Tetragonal AgCuSn from first principles

The starting structure is that of CuAuSn (I4/mmm), with Au replaced by Ag.

Structure relaxed by PBE in the program VASP. Relaxed separately: the machine-learned potential PET-OMAD-S.

Computing times, on virtual CPUs of a shared server
Method | k-points | One run
PBE (VASP) | 10×10×10 | 2.8 min on 4 CPUs
PET-OMAD-S | n/a | under 1 s on 1 CPU
One run is the wall time to compute the 6-atom cell from scratch, at fixed geometry with those k-points, plus any analysis of its bands, orbitals and charges, which differs between methods.

The density of states is a broadened average over interpolated bands, and can be 20% or more from the value at the Fermi level itself. The k-mesh alone can make changes of about 3% in the density of states, so its trend here is hardly resolved.

{"space_group": "I4/mmm (No. 139)", "abc_angstrom": [4.227, 4.227, 12.782], "angles": [90, 90, 90], "sites": [["Cu", "4c", 0, 0.5, 0], ["Ag", "4e", 0, 0, 0.1331], ["Sn", "4e", 0, 0, 0.3558]]}

Formation energy (eV/atom): PBE gives 0.040, PET-OMAD-S gives 0.017
Volume per atom (Å³): PBE gives 19.03, PET-OMAD-S gives 17.72
Bulk modulus (GPa): PET-OMAD-S gives 88
Density of states at E_F (states/eV per atom): PBE gives 0.32

It has no band gap in PBE.

At 0 K, PET-OMAD-S finds it unstable, with imaginary vibration in a supercell of 48 atoms (down to 26i cm⁻¹). In PBE it is unstable against its elements.